Relaxed structures: BaCu3S3

One point defect at a time was put into BaCu3S3: S vacancy; S-on-Cu antisite; Ba interstitial. The perfect cell has 28 atoms. Its lattice was held, and the atoms relaxed.

BaCu3S3 (R-3), relaxed in r2SCAN:
{"group": "R-3", "cell": {"a": 6.704, "c": 22.079}, "sites": [["Ba", "6c", 0, 0, 0.1667], ["Cu", "18f", 0.0002, 0.6646, 0.6262], ["S", "18f", 0.0001, 0.6695, 0.4019]]}

BaCu3S3 (R-3), relaxed in PBEsol:
{"group": "R-3", "cell": {"a": 6.623, "c": 21.754}, "sites": [["Ba", "6c", 0, 0, 0.1667], ["Cu", "18f", 0.0001, 0.3375, 0.6267], ["S", "18f", 0, 0.329, 0.4025]]}

A neutral S vacancy in BaCu3S3 (R-3), 28-atom cell, relaxed in r2SCAN:
27
Lattice="-6.704 0 0 -3.352 -5.8059 0 3.352 -1.9353 14.7193" pbc="T T T"
Cu -7.799 -5.79 1.045
Cu -1.09 -1.919 1.029
Cu -4.444 -3.847 1.185
S -5.556 -5.774 1.46
S -2.238 -3.843 1.479
S -5.544 -1.934 1.472
Ba -3.348 -5.838 3.739
Ba -6.732 -3.884 3.738
S -7.825 -5.841 5.829
S -4.467 -3.851 5.802
S -1.163 -1.949 5.817
Cu -5.586 -5.792 6.422
Cu -2.243 -3.9 6.445
Cu -5.627 -1.952 6.444
Cu -1.132 -5.814 8.225
Cu -4.513 -3.846 8.204
Cu -1.162 -1.98 8.213
S -5.584 -5.813 8.823
S -2.291 -3.905 8.878
S 1.06 -1.923 8.873
Ba 0.008 -3.894 10.889
Ba -3.348 -1.928 10.88
S -1.071 -1.898 12.947
S -4.424 -3.886 12.97
Cu -4.853 -5.804 14.04
Cu -2.542 -3.225 14.019
Cu 0.802 -2.54 14.009

A neutral S vacancy in BaCu3S3 (R-3), 28-atom cell, relaxed in PBEsol:
27
Lattice="-6.6225 0 0 -3.3113 -5.7353 0 3.3113 -1.9118 14.5024" pbc="T T T"
Cu -7.705 -5.713 1.024
Cu -1.066 -1.896 1.002
Cu -4.392 -3.81 1.169
S -5.49 -5.713 1.455
S -2.213 -3.791 1.477
S -5.468 -1.911 1.457
Ba -3.305 -5.772 3.688
Ba -6.649 -3.838 3.686
S -7.722 -5.781 5.734
S -4.406 -3.795 5.706
S -1.16 -1.928 5.723
Cu -5.509 -5.711 6.339
Cu -2.21 -3.866 6.366
Cu -5.571 -1.929 6.364
Cu -1.105 -5.745 8.095
Cu -4.465 -3.788 8.072
Cu -1.157 -1.969 8.083
S -5.503 -5.742 8.703
S -2.271 -3.869 8.758
S 1.039 -1.89 8.752
Ba 0.006 -3.849 10.726
Ba -3.311 -1.902 10.714
S -1.053 -1.86 12.733
S -4.366 -3.841 12.766
Cu -4.815 -5.731 13.836
Cu -2.504 -3.175 13.805
Cu 0.789 -2.509 13.801

A neutral S-on-Cu antisite in BaCu3S3 (R-3), 28-atom cell, relaxed in r2SCAN:
28
Lattice="-6.704 0 0 -3.352 -5.8059 0 3.352 -1.9353 14.7193" pbc="T T T"
Cu -7.806 -5.792 0.882
Cu -4.463 -3.88 0.918
Cu -1.083 -1.923 0.883
S -5.583 -5.83 1.513
S -2.219 -3.844 1.49
S -5.552 -1.925 1.502
Ba -3.3 -5.758 3.645
Ba -6.684 -3.867 3.648
S -4.402 -3.78 5.748
S -1.12 -1.857 5.726
S -7.767 -5.758 5.776
Cu -5.562 -1.87 6.248
Cu -2.126 -3.836 6.448
Cu -5.595 -5.675 6.511
Cu -1.143 -1.77 8.021
Cu -4.33 -3.909 8.061
S -2.245 -3.565 8.82
S -5.325 -5.707 8.926
S 1.007 -2.149 8.862
S -1.498 -6.117 9.039
Ba -0.106 -4.025 11.096
Ba -3.387 -1.963 11.12
S -4.49 -3.947 13.192
S -1.123 -1.975 13.2
S -1.168 -5.867 13.276
Cu -5.612 -5.864 13.835
Cu -2.265 -3.905 13.846
Cu 1.092 -2.021 13.838

A neutral S-on-Cu antisite in BaCu3S3 (R-3), 28-atom cell, relaxed in PBEsol:
28
Lattice="-6.6225 0 0 -3.3113 -5.7353 0 3.3113 -1.9118 14.5024" pbc="T T T"
Cu -7.723 -5.721 0.861
Cu -4.419 -3.854 0.892
Cu -1.061 -1.914 0.864
S -5.522 -5.777 1.5
S -2.205 -3.799 1.483
S -5.477 -1.914 1.495
Ba -3.267 -5.718 3.597
Ba -6.617 -3.845 3.6
S -4.373 -3.76 5.648
S -1.145 -1.868 5.629
S -7.698 -5.728 5.701
Cu -5.54 -1.889 6.231
Cu -2.146 -3.818 6.333
Cu -5.522 -5.651 6.379
Cu -4.345 -3.838 7.943
Cu -1.139 -1.815 7.915
S -2.244 -3.605 8.719
S 1.024 -2.036 8.713
S -5.291 -5.674 8.794
S -1.335 -5.918 8.854
Ba -0.052 -3.907 10.946
Ba -3.325 -1.907 10.965
S -1.148 -5.762 13.049
S -4.408 -3.88 12.989
S -1.088 -1.909 12.995
Cu -5.544 -5.761 13.641
Cu -2.209 -3.816 13.65
Cu 1.107 -1.974 13.646

A neutral Ba interstitial in BaCu3S3 (R-3), 28-atom cell, relaxed in r2SCAN:
{"group": "R-3", "cell": {"a": 6.704, "c": 44.158}, "sites": [["Ba", "3a", 0, 0, 0], ["Ba", "6c", 0, 0, 0.1667], ["Ba", "6c", 0, 0, 0.3333], ["Cu", "18f", 0, 0.6646, 0.5619], ["Cu", "18f", 0, 0.3339, 0.6033], ["S", "18f", 0, 0.3331, 0.3813], ["S", "18f", 0, 0.6694, 0.4506]]}

A neutral Ba interstitial in BaCu3S3 (R-3), 28-atom cell, relaxed in PBEsol:
{"group": "R-3", "cell": {"a": 6.623, "c": 43.507}, "sites": [["Ba", "3b", 0, 0, 0.5], ["Ba", "6c", 0, 0, 0.1666], ["Ba", "6c", 0, 0, "1/3"], ["Cu", "18f", 0, 0.3373, 0.0625], ["Cu", "18f", 0.0001, 0.6665, 0.1032], ["S", "18f", 0, 0.671, 0.0491], ["S", "18f", 0, 0.6666, 0.548]]}
